Computed properties of W2Co2NiRh (C2)

This crystal was derived from WCoNi (Imm2) by replacing 50% of the Ni by Rh in an ordered pattern.

r2SCAN: meta-GGA DFT (our DFT code), gave the structure
HSE06: hybrid DFT (our DFT code), at the r2SCAN geometry
PBEsol: plane-wave DFT (our DFT code), relaxed for itself
SevenNet-l3i5: machine-learned potential, relaxed for itself

Computing times, on virtual CPUs of a shared AMD EPYC server
Method | k-points | One run
r2SCAN (our DFT code) | 10×9×10 | 3.5 min on 1 CPU
r2SCAN (GPAW) | 10×9×10 | not given
PBEsol (our DFT code) | 10×9×10 | 2 min on 1 CPU
r2SCAN+rVV10 (our DFT code) | 10×9×10 | 1.9 min on 1 CPU
HSE06 (our DFT code) | 8×7×8 | 84 s on 6 CPUs
HSE12s (our DFT code) | 8×7×8 | 2 min on 6 CPUs
RPA@PBEsol (VASP) | n/a | not given
SevenNet-l3i5 | n/a | under 1 s on 1 CPU
One run is the wall time to compute the 6-atom cell from scratch, at fixed geometry with those k-points, plus any analysis of its bands, orbitals and charges, which differs between methods. The RPA's time for a cell covers about twenty starts of its program, on the primitive cell and several k-meshes, which count as one run.

The properties listed below are for a state with no moment on Co or Ni. HSE06 tends to make a metal's bands too wide and its moments too large, so a GGA is often nearer to measurement. The density of states is a broadened average over interpolated bands, and can be 20% or more from the value at the Fermi level itself.

The crystal is monoclinic (C2). Its primitive cell in POSCAR format:
W2Co2NiRh
1.0
2.6534 3.6137 0
2.6493 -3.6106 0
-1.3267 -1.8068 -3.9617
Co Rh Ni W
2 1 1 2
Direct
0.1612 0.5 0.3224
0.6669 0 0.3339
0.3295 0 0.659
0.8291 0.5 0.6582
0.0018 0 0.0035
0.5047 0.5 0.0093

At 0 K, SevenNet-l3i5 finds it unstable, with imaginary vibration at the zone centre (down to 35i cm⁻¹). In r2SCAN it is unstable against its elements. The RPA's numerical error is about 5 meV per atom in a crystal with a clear gap and 15 in one without (40 in a magnetic metal), or at times three times that, so it doesn't resolve smaller differences. Its formation energies count from magnetic elements whose own energies can be 0.1 to 0.2 eV per atom off. In RPA@PBEsol (VASP), at the r2SCAN geometry and so with some strain energy, this crystal's formation energy from the elements is 0.045 eV/atom.

Property | Method and value
Formation energy (eV/atom) | r2SCAN gives 0.091, PBEsol gives −0.047, SevenNet-l3i5 gives −0.085
Volume per atom (Å³) | r2SCAN gives 12.65, PBEsol gives 12.52, SevenNet-l3i5 gives 13.07
Density of states within 0.4 eV of E_F (states/eV per atom) | r2SCAN gives 1.01, HSE06 gives 0.57, PBEsol gives 1.09

It has no band gap in r2SCAN. It has none in HSE06 or HSE12s either.